Relaxed structures: LaZn2GaGe

Films of LaZn2GaGe were cut with (010) or (100) faces. Each has the bulk's composition, and bare surfaces. Indices refer to the conventional cell of the ordered crystal (Imm2). On the tetragonal axes of the simpler crystal in which Zn and Ga aren't told apart, (010) is of the type {100} and (100) is of the type {100}. The in-plane lattice was held at the bulk's, and all atoms relaxed.

LaZn2GaGe (Imm2), relaxed in PBEsol:
{"group": "Imm2", "cell": {"a": 4.269, "b": 4.296, "c": 10.389}, "sites": [["Ga", "2b", 0, 0.5, 0.2503], ["Ge", "2a", 0, 0, 0.3948], ["La", "2a", 0, 0, 0.9999], ["Zn", "2a", 0, 0, 0.6286], ["Zn", "2b", 0, 0.5, 0.7503]]}

The (010) surface of LaZn2GaGe (Imm2), 8.6 Å film, relaxed in r2SCAN:
20
Lattice="10.456 0 0 0 4.3142 0 0 0 19.4434" pbc="T T F"
Ga 7.699 0 6.29
Zn 2.601 0 6.394
Ge 1.261 2.157 6.422
Zn 9.139 2.157 6.492
La 5.182 2.157 6.55
Zn 3.895 0 8.636
Ge 6.381 0 8.607
La 10.441 0 8.585
Ga 2.571 2.157 8.634
Zn 7.841 2.157 8.636
Zn 2.613 0 10.807
Ga 7.799 0 10.809
Ge 1.153 2.157 10.837
Zn 9.123 2.157 10.807
La 5.213 2.157 10.858
La 10.41 0 12.893
Zn 3.911 0 12.952
Ge 6.489 0 13.021
Zn 7.829 2.157 13.049
Ga 2.471 2.157 13.153

The (010) surface of LaZn2GaGe (Imm2), 8.6 Å film, relaxed in PBEsol:
20
Lattice="10.3892 0 0 0 4.2687 0 0 0 19.4434" pbc="T T F"
Ga 7.641 0 6.317
Zn 2.598 0 6.43
Ge 1.255 2.134 6.427
Zn 9.093 2.134 6.52
La 5.142 2.134 6.598
La 0.012 0 8.608
Ge 6.321 0 8.616
Ga 2.548 2.134 8.647
Zn 7.785 2.134 8.633
Zn 3.862 0 8.659
Zn 2.59 0 10.81
Ga 7.743 0 10.796
Ge 1.127 2.134 10.827
La 5.206 2.134 10.836
Zn 9.057 2.134 10.785
La 10.336 0 12.846
Zn 3.899 0 12.923
Ge 6.45 0 13.017
Zn 7.793 2.134 13.014
Ga 2.446 2.134 13.127

The (100) surface of LaZn2GaGe (Imm2), 8.5 Å film, relaxed in r2SCAN:
20
Lattice="4.3466 0 0 0 10.456 0 0 0 19.4033" pbc="T T F"
Ga 0 2.673 6.228
Zn 0 7.753 6.327
Zn 2.173 9.134 6.309
Ge 2.173 1.268 6.493
La 2.173 5.043 6.529
Ge 0 6.329 8.54
Ga 2.173 7.882 8.543
La 0 0.054 8.568
Zn 0 3.84 8.637
Zn 2.173 2.578 8.709
Zn 0 7.806 10.694
La 2.173 5.282 10.835
Zn 2.173 9.068 10.766
Ge 2.173 1.101 10.863
Ga 0 2.654 10.86
Ge 0 6.496 12.91
La 0 10.271 12.875
Zn 2.173 2.525 13.076
Zn 0 3.906 13.094
Ga 2.173 7.901 13.175

The (100) surface of LaZn2GaGe (Imm2), 8.5 Å film, relaxed in PBEsol:
20
Lattice="4.2962 0 0 0 10.3892 0 0 0 19.4033" pbc="T T F"
Ga 0 2.673 6.252
Zn 2.148 9.08 6.331
Zn 0 7.698 6.374
Ge 2.148 1.259 6.516
La 2.148 5.029 6.577
Ga 2.148 7.834 8.548
La 0 0.064 8.584
Zn 0 3.802 8.64
Ge 0 6.266 8.564
Zn 2.148 2.552 8.722
Zn 0 7.747 10.681
Ge 2.148 1.072 10.84
La 2.148 5.259 10.819
Zn 2.148 8.997 10.763
Ga 0 2.639 10.855
La 0 10.223 12.826
Ge 0 6.453 12.887
Zn 2.148 2.503 13.029
Zn 0 3.886 13.073
Ga 2.148 7.868 13.151
